Computed properties of Ta6AlGa (C2/m)

Ta6AlGa was modelled from Ta3Al (Cmcm) by making a 2 + 2 superlattice of Al and Ga (001) planes (on the ordered crystal's own axes).

How was it computed?
r2SCAN: meta-GGA DFT (VASP), gave the structure
PBEsol: plane-wave DFT (GPAW), relaxed for itself
PET-OMAD-S: machine-learned potential, relaxed for itself

Computing times, on virtual CPUs of a shared Intel Xeon server
Method | k-points | One run
r2SCAN (VASP) | 6×6×4 | not given
PBEsol (GPAW) | 6×6×4 | 3.1 min on 8 CPUs
PET-OMAD-S | n/a | under 1 s on 1 CPU
One run is the wall time to compute the 16-atom cell from scratch, at fixed geometry with those k-points, plus any analysis of its bands, orbitals and charges, which differs between methods.

Optical values are for the mean permittivity over polarisations, from direct transitions, broadened by 0.1 eV or more, and lack excitons, local fields and phonons. They have a k-mesh of their own (8×8×6), which can leave them a few per cent off. Free electrons have Gaussian fillings of 0.2 eV here, and an assumed damping of 0.1 eV. In tests on known metals, the reflectance of orange or red light was typically 5 points off, but up to 30 in coloured ones such as copper and gold.

Where are the atoms?
The crystal is monoclinic (C2/m). Its primitive cell in extended XYZ format, in Å:
16
Lattice="5.6883 0.0111 0.0009 -2.3056 5.2001 -0.0009 0.0014 -0.0009 9.3244" pbc="T T T"
Ga 2.956 1.785 3.496
Ga 0.428 3.426 5.829
Al 2.95 1.789 8.165
Al 0.434 3.422 1.159
Ta -1.241 4.509 3.496
Ta -1.239 4.507 8.16
Ta 4.623 0.703 1.165
Ta 4.625 0.701 5.829
Ta 0.025 1.927 3.5
Ta 0.021 1.915 8.151
Ta 3.363 3.295 1.173
Ta 3.359 3.283 5.824
Ta 1.742 0.798 1.173
Ta 1.752 0.806 5.824
Ta 1.633 4.404 3.5
Ta 1.642 4.412 8.151

What does the calculation predict?
Method | Formation energy (eV/atom) | Volume per atom (Å³) | Reflectance at 589 nm (%) | Refractive index at 589 nm
r2SCAN | −0.186 | 17.25 | 55.4 | 3.55
PBEsol | −0.147 | 16.98 | 53.0 | 3.44
PET-OMAD-S | −0.136 | 16.96 | n/a | n/a

It has no band gap in r2SCAN, and the states at the Fermi level are mainly Ta d.

What is known of its stability?
At 0 K, PET-OMAD-S finds no imaginary vibration in a supercell of 64 atoms.